Relaxed structures: ZrCo2

In ZrCo2, one Zr atom in 8 was replaced by Sc or Nb. All runs used one cell of 24 atoms, in which the atoms and the lattice relaxed.

ZrCo2 (Fd-3m), relaxed in LDA (VASP):
{"group": "Fd-3m", "origin": 2, "cell": {"a": 6.74}, "sites": [["Co", "16c", 0, 0, 0], ["Zr", "8b", 0.125, 0.125, 0.625]]}

ZrCo2 (Fd-3m), relaxed in SCAN (VASP):
{"group": "Fd-3m", "origin": 2, "cell": {"a": 6.821}, "sites": [["Co", "16c", 0, 0, 0], ["Zr", "8b", 0.125, 0.125, 0.625]]}

Sc substituting for Zr in ZrCo2 (Fd-3m), 1 in 8, relaxed in LDA (VASP):
{"group": "P-43m", "cell": {"a": 6.732}, "sites": [["Co", "4e", 0.3752, 0.3752, 0.3752], ["Co", "12i", 0.1256, 0.1256, 0.3754], ["Sc", "1a", 0, 0, 0], ["Zr", "3c", 0, 0.5, 0.5], ["Zr", "4e", 0.2469, 0.2469, 0.7531]]}

Sc substituting for Zr in ZrCo2 (Fd-3m), 1 in 8, relaxed in SCAN (VASP):
{"group": "P-43m", "cell": {"a": 6.813}, "sites": [["Co", "4e", 0.3752, 0.3752, 0.3752], ["Co", "12i", 0.1256, 0.1256, 0.3752], ["Sc", "1a", 0, 0, 0], ["Zr", "3c", 0, 0.5, 0.5], ["Zr", "4e", 0.2467, 0.2467, 0.7533]]}

Nb substituting for Zr in ZrCo2 (Fd-3m), 1 in 8, relaxed in LDA (VASP):
{"group": "P-43m", "cell": {"a": 6.723}, "sites": [["Co", "4e", 0.3752, 0.3752, 0.3752], ["Co", "12i", 0.1234, 0.1234, 0.3718], ["Nb", "1a", 0, 0, 0], ["Zr", "3c", 0, 0.5, 0.5], ["Zr", "4e", 0.2477, 0.2477, 0.7523]]}

Nb substituting for Zr in ZrCo2 (Fd-3m), 1 in 8, relaxed in SCAN (VASP):
{"group": "P-43m", "cell": {"a": 6.802}, "sites": [["Co", "4e", 0.3753, 0.3753, 0.3753], ["Co", "12i", 0.1239, 0.1239, 0.3725], ["Nb", "1a", 0, 0, 0], ["Zr", "3c", 0, 0.5, 0.5], ["Zr", "4e", 0.2475, 0.2475, 0.7525]]}
